Relaxed structures: MoRu2Ni2

Films of MoRu2Ni2 with (110) faces were cut to different thicknesses. Each has the bulk's composition, and bare surfaces. The in-plane lattice was held at the bulk's, and all atoms relaxed.

MoRu2Ni2 (I4mm), relaxed in PBEsol:
{"group": "I4mm", "cell": {"a": 2.612, "c": 18.451}, "sites": [["Mo", "2a", 0, 0, 0.4026], ["Ni", "2a", 0, 0, 0.0047], ["Ni", "2a", 0, 0, 0.197], ["Ru", "2a", 0, 0, 0.6018], ["Ru", "2a", 0, 0, 0.794]]}

MoRu2Ni2 (I4mm), relaxed in r2SCAN+rVV10:
{"group": "I4mm", "cell": {"a": 2.617, "c": 18.448}, "sites": [["Mo", "2a", 0, 0, 0.4029], ["Ni", "2a", 0, 0, 0.005], ["Ni", "2a", 0, 0, 0.1969], ["Ru", "2a", 0, 0, 0.6019], ["Ru", "2a", 0, 0, 0.7933]]}

The (110) surface of MoRu2Ni2 (I4mm), 3.7 Å film, relaxed in r2SCAN:
10
Lattice="9.4442 -0.001 0 -0.7281 3.6373 0 0 0 14.8468" pbc="T T F"
Mo 1.81 0.362 6.523
Ni 5.406 1.082 6.549
Ni -0.346 1.822 6.65
Ru 3.329 2.558 6.578
Ru 6.868 3.266 6.702
Ru 7.233 1.448 8.145
Ni 0.018 0.004 8.197
Ru 3.693 0.739 8.269
Mo 1.446 2.181 8.324
Ni 5.042 2.901 8.297

The (110) surface of MoRu2Ni2 (I4mm), 3.7 Å film, relaxed in PBEsol:
10
Lattice="9.4086 -0.0001 0 -0.725 3.6219 0 0 0 14.8468" pbc="T T F"
Mo 1.796 0.359 6.525
Ni 5.402 1.081 6.56
Ni -0.35 1.813 6.645
Ru 3.311 2.546 6.585
Ru 6.847 3.254 6.69
Ni 0.012 0.002 8.201
Ru 7.209 1.443 8.157
Ru 3.674 0.735 8.262
Mo 1.433 2.17 8.322
Ni 5.039 2.892 8.287

The (110) surface of MoRu2Ni2 (I4mm), 3.7 Å film, relaxed in r2SCAN+rVV10:
10
Lattice="9.408 -0.0039 0 -0.7264 3.629 0 0 0 14.8468" pbc="T T F"
Mo 1.8 0.36 6.515
Ni 5.388 1.079 6.549
Ni -0.346 1.818 6.647
Ru 3.316 2.551 6.575
Ru 6.842 3.257 6.695
Ni 0.017 0.003 8.2
Ru 7.206 1.442 8.152
Ru 3.679 0.736 8.272
Mo 1.437 2.175 8.332
Ni 5.025 2.893 8.297

The (110) surface of MoRu2Ni2 (I4mm), 5.5 Å film, relaxed in r2SCAN:
15
Lattice="9.4442 -0.001 0 -0.7281 3.6373 0 0 0 16.6935" pbc="T T F"
Mo 1.98 0.396 6.42
Ru 3.274 2.547 6.438
Ni 5.466 1.094 6.646
Ru 6.888 3.27 6.598
Ni 9.011 1.804 6.69
Ru 3.573 0.715 8.347
Ru 7.19 1.439 8.347
Mo 1.399 2.172 8.347
Ni 5.088 2.91 8.347
Ni 8.683 3.63 8.347
Ni 5.466 1.094 10.047
Ni 9.011 1.804 10.003
Ru 6.888 3.27 10.095
Mo 1.98 0.396 10.273
Ru 3.274 2.547 10.255

The (110) surface of MoRu2Ni2 (I4mm), 5.5 Å film, relaxed in PBEsol:
15
Lattice="9.4086 -0.0001 0 -0.725 3.6219 0 0 0 16.6935" pbc="T T F"
Mo 1.95 0.39 6.437
Ru 3.266 2.537 6.46
Ni 5.445 1.09 6.649
Ru 6.861 3.257 6.604
Ni 8.985 1.799 6.684
Ru 3.569 0.714 8.347
Ru 7.178 1.437 8.347
Mo 1.393 2.162 8.347
Ni 5.068 2.898 8.347
Ni 8.656 3.616 8.347
Ni 5.445 1.09 10.045
Ni 8.985 1.799 10.01
Ru 6.861 3.257 10.089
Ru 3.266 2.537 10.233
Mo 1.95 0.39 10.257

The (110) surface of MoRu2Ni2 (I4mm), 5.5 Å film, relaxed in r2SCAN+rVV10:
15
Lattice="9.408 -0.0039 0 -0.7264 3.629 0 0 0 16.6935" pbc="T T F"
Mo 1.962 0.393 6.42
Ru 3.268 2.541 6.442
Ni 5.445 1.09 6.646
Ru 6.859 3.26 6.596
Ni 8.978 1.797 6.688
Ru 3.562 0.713 8.347
Ru 7.166 1.434 8.347
Mo 1.394 2.166 8.347
Ni 5.067 2.902 8.347
Ni 8.647 3.618 8.347
Ni 5.445 1.09 10.047
Ni 8.978 1.797 10.006
Ru 6.859 3.26 10.097
Mo 1.962 0.393 10.273
Ru 3.268 2.541 10.252

The (110) surface of MoRu2Ni2 (I4mm), 7.4 Å film, relaxed in r2SCAN:
20
Lattice="9.4442 -0.001 0 -0.7281 3.6373 0 0 0 18.5403" pbc="T T F"
Mo 1.967 0.394 6.417
Ru 3.281 2.548 6.436
Ni 5.45 1.091 6.63
Ru 6.882 3.269 6.624
Ni 9.023 1.806 6.666
Ru 7.22 1.445 8.242
Ru 3.654 0.731 8.328
Mo 1.403 2.172 8.288
Ni 8.666 3.626 8.346
Ni 5.114 2.915 8.366
Ni 5.478 1.097 10.175
Ni 9.03 1.808 10.195
Ru 3.289 2.55 10.213
Mo 1.767 0.354 10.252
Ru 6.856 3.264 10.299
Ru 7.246 1.451 11.916
Ni 5.086 2.91 11.91
Ni 8.659 3.625 11.875
Ru 3.645 0.73 12.104
Mo 1.603 2.212 12.124

The (110) surface of MoRu2Ni2 (I4mm), 7.4 Å film, relaxed in PBEsol:
20
Lattice="9.4086 -0.0001 0 -0.725 3.6219 0 0 0 18.5403" pbc="T T F"
Mo 1.924 0.385 6.44
Ru 3.28 2.54 6.471
Ni 5.437 1.088 6.635
Ru 6.856 3.256 6.633
Ni 8.993 1.8 6.667
Ru 3.643 0.729 8.32
Ru 7.2 1.441 8.264
Mo 1.399 2.164 8.297
Ni 8.638 3.613 8.346
Ni 5.094 2.903 8.368
Mo 1.761 0.353 10.243
Ni 5.456 1.092 10.172
Ni 9 1.802 10.194
Ru 3.281 2.54 10.221
Ru 6.838 3.252 10.276
Ru 7.219 1.445 11.907
Ni 5.074 2.899 11.906
Ni 8.631 3.611 11.873
Ru 3.642 0.729 12.069
Mo 1.562 2.196 12.101

The (110) surface of MoRu2Ni2 (I4mm), 7.4 Å film, relaxed in r2SCAN+rVV10:
20
Lattice="9.408 -0.0039 0 -0.7264 3.629 0 0 0 18.5403" pbc="T T F"
Mo 1.939 0.388 6.422
Ru 3.28 2.544 6.446
Ni 5.436 1.088 6.628
Ru 6.855 3.26 6.622
Ni 8.985 1.799 6.668
Ru 3.645 0.73 8.321
Ru 7.192 1.44 8.254
Mo 1.398 2.167 8.291
Ni 8.631 3.615 8.349
Ni 5.091 2.906 8.366
Mo 1.761 0.353 10.249
Ni 5.455 1.092 10.174
Ni 8.994 1.8 10.192
Ru 3.282 2.544 10.219
Ru 6.829 3.254 10.286
Ru 7.219 1.445 11.919
Ni 5.073 2.903 11.913
Ni 8.622 3.613 11.872
Ru 3.643 0.729 12.094
Mo 1.575 2.203 12.118
